Relaxed structures: CoNi3

In CoNi3, every Ni atom was replaced by Fe, Cu or Pd. Each began in the structure of CoNi3, and the atoms and the lattice relaxed within its symmetry.

CoCu3 (P63/mmc), spin-polarized, relaxed in PBEsol (VASP):
{"group": "P6_3/mmc", "cell": {"a": 5.022, "c": 4.08}, "sites": [["Co", "2d", "1/3", "2/3", 0.75], ["Cu", "6h", 0.1676, 0.3352, 0.25]]}

CoPd3 (P63/mmc), held on the lattice of CoNi3, spin-polarized, relaxed in r2SCAN (VASP):
{"group": "P6_3/mmc", "cell": {"a": 4.922, "c": 4.041}, "sites": [["Co", "2d", "1/3", "2/3", 0.75], ["Pd", "6h", 0.1693, 0.3386, 0.25]]}

CoPd3 (P63/mmc), held on the lattice of CoNi3, spin-polarized, relaxed in PBEsol (VASP):
{"group": "P6_3/mmc", "cell": {"a": 4.903, "c": 4.001}, "sites": [["Co", "2d", "1/3", "2/3", 0.75], ["Pd", "6h", 0.1692, 0.3384, 0.25]]}
